Relaxed structures: TiPtSi2

Biaxial strain was applied to TiPtSi2 in the (001) plane. Positive strain is tensile. Indices refer to the conventional cell of the ordered crystal (Pmn21). The atoms and the rest of the lattice relaxed, so that the only stress is the imposed one.

TiPtSi2 (Pmn21), -1.5% biaxial strain in the (001) plane, relaxed in PBE (VASP):
{"group": "Pmn2_1", "cell": {"a": 3.982, "b": 5.572, "c": 5.19}, "sites": [["Pt", "2a", 0, 0.1046, 0.3655], ["Si", "2a", 0, 0.1704, 0.8561], ["Si", "2a", 0, 0.7144, 0.6414], ["Ti", "2a", 0, 0.5899, 0.137]]}

TiPtSi2 (Pmn21), -0.75% biaxial strain in the (001) plane, relaxed in PBE (VASP):
{"group": "Pmn2_1", "cell": {"a": 4.012, "b": 5.615, "c": 5.149}, "sites": [["Pt", "2a", 0, 0.1042, 0.3653], ["Si", "2a", 0, 0.1703, 0.8567], ["Si", "2a", 0, 0.7143, 0.6413], ["Ti", "2a", 0, 0.5891, 0.1367]]}

TiPtSi2 (Pmn21), +0.75% biaxial strain in the (001) plane, relaxed in PBE (VASP):
{"group": "Pmn2_1", "cell": {"a": 4.073, "b": 5.7, "c": 5.078}, "sites": [["Pt", "2a", 0, 0.103, 0.366], ["Si", "2a", 0, 0.1713, 0.8577], ["Si", "2a", 0, 0.7151, 0.6408], ["Ti", "2a", 0, 0.5867, 0.1355]]}

TiPtSi2 (Pmn21), +1.5% biaxial strain in the (001) plane, relaxed in PBE (VASP):
{"group": "Pmn2_1", "cell": {"a": 4.103, "b": 5.742, "c": 5.044}, "sites": [["Pt", "2a", 0, 0.1023, 0.367], ["Si", "2a", 0, 0.1724, 0.8583], ["Si", "2a", 0, 0.7159, 0.6403], ["Ti", "2a", 0, 0.5851, 0.1345]]}

TiPtSi2 (Pmn21), +1.5% biaxial strain in the (001) plane, other dimensions held, relaxed in PBE (VASP):
{"group": "Pmn2_1", "cell": {"a": 4.103, "b": 5.742, "c": 5.112}, "sites": [["Pt", "2a", 0, 0.1027, 0.3655], ["Si", "2a", 0, 0.17, 0.8573], ["Si", "2a", 0, 0.7164, 0.6413], ["Ti", "2a", 0, 0.5863, 0.1359]]}
